Relaxed structures: MgAl2O4

In MgAl2O4, one Mg atom in 8 was replaced by Cu, In or Bi. All runs used one cell of 56 atoms, in which the atoms and the lattice relaxed.

Cu substituting for Mg in MgAl2O4 (Fd-3m), 1 in 8, spin-polarized, relaxed in r2SCAN:
{"group": "P-43m", "cell": {"a": 8.084}, "sites": [["Al", "4e", 0.375, 0.375, 0.625], ["Al", "12i", 0.1247, 0.1247, 0.6246], ["Cu", "1a", 0, 0, 0], ["Mg", "3c", 0, 0.5, 0.5], ["Mg", "4e", 0.249, 0.249, 0.249], ["O", "4e", 0.1392, 0.1392, 0.8608], ["O", "4e", 0.3883, 0.3883, 0.3883], ["O", "12i", 0.1114, 0.1114, 0.3888], ["O", "12i", 0.1385, 0.3612, 0.6388]]}

Cu substituting for Mg in MgAl2O4 (Fd-3m), 1 in 8, spin-polarized, relaxed in PBEsol:
{"group": "P-43m", "cell": {"a": 8.104}, "sites": [["Al", "4e", 0.375, 0.375, 0.625], ["Al", "12i", 0.1246, 0.1246, 0.6247], ["Cu", "1a", 0, 0, 0], ["Mg", "3c", 0, 0.5, 0.5], ["Mg", "4e", 0.2489, 0.2489, 0.2489], ["O", "4e", 0.1387, 0.1387, 0.8613], ["O", "4e", 0.3882, 0.3882, 0.3882], ["O", "12i", 0.1114, 0.1114, 0.3889], ["O", "12i", 0.1383, 0.3611, 0.6389]]}

In substituting for Mg in MgAl2O4 (Fd-3m), 1 in 8, spin-polarized, relaxed in r2SCAN:
{"group": "P-43m", "cell": {"a": 8.14}, "sites": [["Al", "4e", 0.376, 0.376, 0.624], ["Al", "12i", 0.1274, 0.1274, 0.6207], ["In", "1a", 0, 0, 0], ["Mg", "3c", 0, 0.5, 0.5], ["Mg", "4e", 0.2499, 0.2499, 0.2499], ["O", "4e", 0.1493, 0.1493, 0.8507], ["O", "4e", 0.3888, 0.3888, 0.3888], ["O", "12i", 0.1109, 0.1109, 0.3884], ["O", "12i", 0.1404, 0.364, 0.636]]}

In substituting for Mg in MgAl2O4 (Fd-3m), 1 in 8, spin-polarized, relaxed in PBEsol:
{"group": "P-43m", "cell": {"a": 8.16}, "sites": [["Al", "4e", 0.3759, 0.3759, 0.6241], ["Al", "12i", 0.1272, 0.1272, 0.6207], ["In", "1a", 0, 0, 0], ["Mg", "3c", 0, 0.5, 0.5], ["Mg", "4e", 0.2499, 0.2499, 0.2499], ["O", "4e", 0.1485, 0.1485, 0.8515], ["O", "4e", 0.3887, 0.3887, 0.3887], ["O", "12i", 0.1109, 0.1109, 0.3883], ["O", "12i", 0.1402, 0.3637, 0.6363]]}

Bi substituting for Mg in MgAl2O4 (Fd-3m), 1 in 8, spin-polarized, relaxed in r2SCAN:
{"group": "P-43m", "cell": {"a": 8.176}, "sites": [["Al", "4e", 0.3767, 0.3767, 0.6233], ["Al", "12i", 0.1291, 0.1291, 0.6181], ["Bi", "1a", 0, 0, 0], ["Mg", "3c", 0, 0.5, 0.5], ["Mg", "4e", 0.2502, 0.2502, 0.2502], ["O", "4e", 0.1559, 0.1559, 0.8441], ["O", "4e", 0.389, 0.389, 0.389], ["O", "12i", 0.1106, 0.1106, 0.3881], ["O", "12i", 0.1416, 0.3658, 0.6342]]}

Bi substituting for Mg in MgAl2O4 (Fd-3m), 1 in 8, spin-polarized, relaxed in PBEsol:
{"group": "P-43m", "cell": {"a": 8.197}, "sites": [["Al", "4e", 0.3766, 0.3766, 0.6234], ["Al", "12i", 0.1289, 0.1289, 0.618], ["Bi", "1a", 0, 0, 0], ["Mg", "3c", 0, 0.5, 0.5], ["Mg", "4e", 0.2505, 0.2505, 0.2505], ["O", "4e", 0.1548, 0.1548, 0.8452], ["O", "4e", 0.389, 0.389, 0.389], ["O", "12i", 0.1104, 0.1104, 0.3876], ["O", "12i", 0.1413, 0.3654, 0.6346]]}
